Relaxed structures: TaIr7

One point defect at a time was put into TaIr7: Ta-on-Ir antisite (next to 12 Ir); Ir vacancy (next to 10 Ir and 2 Ta); C interstitial. The perfect cell has 32 atoms. Its lattice was held, and the atoms relaxed.

A neutral Ta-on-Ir antisite (next to 12 Ir) in TaIr7 (Fm-3m), 32-atom cell, relaxed in r2SCAN:
{"group": "Pm-3m", "cell": {"a": 7.744}, "sites": [["Ir", "3d", 0, 0, 0.5], ["Ir", "12i", 0, 0.2503, 0.2503], ["Ir", "12j", 0.249, 0.249, 0.5], ["Ta", "1a", 0, 0, 0], ["Ta", "1b", 0.5, 0.5, 0.5], ["Ta", "3c", 0, 0.5, 0.5]]}

A neutral Ta-on-Ir antisite (next to 12 Ir) in TaIr7 (Fm-3m), 32-atom cell, relaxed in PBEsol:
{"group": "Pm-3m", "cell": {"a": 7.714}, "sites": [["Ir", "3d", 0, 0, 0.5], ["Ir", "12i", 0, 0.2503, 0.2503], ["Ir", "12j", 0.249, 0.249, 0.5], ["Ta", "1a", 0, 0, 0], ["Ta", "1b", 0.5, 0.5, 0.5], ["Ta", "3c", 0, 0.5, 0.5]]}

A neutral Ir vacancy (next to 10 Ir and 2 Ta) in TaIr7 (Fm-3m), 32-atom cell, relaxed in r2SCAN:
{"group": "Cmmm", "cell": {"a": 10.952, "b": 10.952, "c": 7.744}, "sites": [["Ir", "2a", 0, 0, 0], ["Ir", "2c", 0, 0.5, 0.5], ["Ir", "2d", 0, 0, 0.5], ["Ir", "4e", 0.25, 0.25, 0], ["Ir", "4f", 0.25, 0.25, 0.5], ["Ir", "4g", 0.2461, 0.5, 0], ["Ir", "4j", 0, 0.2509, 0.5], ["Ir", "16r", 0.124, 0.3748, 0.2501], ["Ir", "16r", 0.1255, 0.1238, 0.25], ["Ta", "4h", 0.2486, 0, 0.5], ["Ta", "4i", 0, 0.2578, 0]]}

A neutral Ir vacancy (next to 10 Ir and 2 Ta) in TaIr7 (Fm-3m), 32-atom cell, relaxed in PBEsol:
{"group": "Cmmm", "cell": {"a": 10.91, "b": 10.91, "c": 7.714}, "sites": [["Ir", "2a", 0, 0, 0], ["Ir", "2c", 0, 0.5, 0.5], ["Ir", "2d", 0, 0, 0.5], ["Ir", "4e", 0.25, 0.25, 0], ["Ir", "4f", 0.25, 0.25, 0.5], ["Ir", "4g", 0.2462, 0.5, 0], ["Ir", "4j", 0, 0.2506, 0.5], ["Ir", "16r", 0.1241, 0.375, 0.2502], ["Ir", "16r", 0.1254, 0.124, 0.2498], ["Ta", "4h", 0.2489, 0, 0.5], ["Ta", "4i", 0, 0.2571, 0]]}

A neutral C interstitial in TaIr7 (Fm-3m), 32-atom cell, relaxed in r2SCAN:
{"group": "P4mm", "cell": {"a": 7.744, "c": 7.744}, "sites": [["C", "1b", 0.5, 0.5, 0.2737], ["Ir", "1a", 0, 0, 0.498], ["Ir", "1b", 0.5, 0.5, 0.5234], ["Ir", "2c", 0, 0.5, 0.9952], ["Ir", "4d", 0.2473, 0.2473, 0.5007], ["Ir", "4d", 0.2486, 0.2486, 0.9977], ["Ir", "4e", 0, 0.2497, 0.7496], ["Ir", "4e", 0, 0.2501, 0.2488], ["Ir", "4f", 0.2386, 0.5, 0.2468], ["Ir", "4f", 0.2468, 0.5, 0.751], ["Ta", "1a", 0, 0, 0.9993], ["Ta", "1b", 0.5, 0.5, 0.9858], ["Ta", "2c", 0, 0.5, 0.5003]]}

A neutral C interstitial in TaIr7 (Fm-3m), 32-atom cell, relaxed in PBEsol:
{"group": "P4mm", "cell": {"a": 7.714, "c": 7.714}, "sites": [["C", "1b", 0.5, 0.5, 0.2719], ["Ir", "1a", 0, 0, 0.4979], ["Ir", "1b", 0.5, 0.5, 0.5226], ["Ir", "2c", 0, 0.5, 0.9956], ["Ir", "4d", 0.2475, 0.2475, 0.5007], ["Ir", "4d", 0.2486, 0.2486, 0.9978], ["Ir", "4e", 0, 0.2496, 0.7497], ["Ir", "4e", 0, 0.2499, 0.249], ["Ir", "4f", 0.2386, 0.5, 0.2469], ["Ir", "4f", 0.247, 0.5, 0.7509], ["Ta", "1a", 0, 0, 0.9993], ["Ta", "1b", 0.5, 0.5, 0.986], ["Ta", "2c", 0, 0.5, 0.5007]]}
